Tetragonal Sc4Zr2In2ON from first principles

Sc4Zr2In2ON was modelled from Sc2ZrInO (P4/mmm) by replacing 50% of the O by N in an ordered pattern.

Method
Our DFT code relaxed the cell in r2SCAN, with our DFT code's soft PAW datasets, plane waves to 500 eV, Gaussian smearing of 0.1 eV. A copy was also relaxed with the hybrid HSE06 (our DFT code) and PBEsol (our DFT code).

Computing times, on virtual CPUs of a shared AMD EPYC server
Method | k-points | One run
r2SCAN (our DFT code) | 7×7×7 | 56 s on 1 CPU
PBEsol (our DFT code) | 7×7×7 | 36 s on 1 CPU
MS-PBEl (VASP) | 7×7×7 | not given
r2SCAN+rVV10 (our DFT code) | 7×7×7 | 52 s on 2 CPUs
HSE06 (our DFT code) | 7×7×7 | 47 s on 8 CPUs
One run is the wall time to compute the 10-atom cell from scratch, at fixed geometry with those k-points, plus any analysis of its bands, orbitals and charges, which differs between methods.

HSE06 tends to make a metal's bands too wide and its moments too large, so a GGA is often nearer to measurement. The density of states is a broadened average over interpolated bands, and can be 20% or more from the value at the Fermi level itself.

Structure
The crystal is tetragonal (I4/mmm). Its primitive cell in extended XYZ format, in Å:
10
Lattice="-4.4288 4.4288 0 -4.4288 -4.4288 0 4.4288 0 4.5275" pbc="T T T"
N 0 0 2.264
O -4.429 0 2.264
Sc 0 2.205 2.264
Sc 0 -2.205 2.264
Sc 2.205 0 2.264
Sc -2.205 0 2.264
Zr 0 0 0.042
Zr 0 0 4.486
In -2.214 -2.214 0
In -2.214 2.214 0

Stability
At 0 K, r2SCAN finds no imaginary vibration at the zone centre.

Properties
Formation energy (eV/atom): r2SCAN gives −1.349, HSE06 gives −1.267, PBEsol gives −1.316
Volume per atom (Å³): r2SCAN gives 17.76, HSE06 gives 17.67, PBEsol gives 17.28
Bulk modulus (GPa): HSE06 gives 120, PBEsol gives 123
Density of states within 0.4 eV of E_F (states/eV per atom): r2SCAN gives 0.65, HSE06 gives 0.53, PBEsol gives 0.66
Shear modulus (GPa): HSE06 gives 63, PBEsol gives 69
Debye temperature from elasticity (K): HSE06 gives 418, PBEsol gives 435

It has no band gap in r2SCAN, and the states at the Fermi level are mainly Sc d and Zr d. It has none in HSE06 either.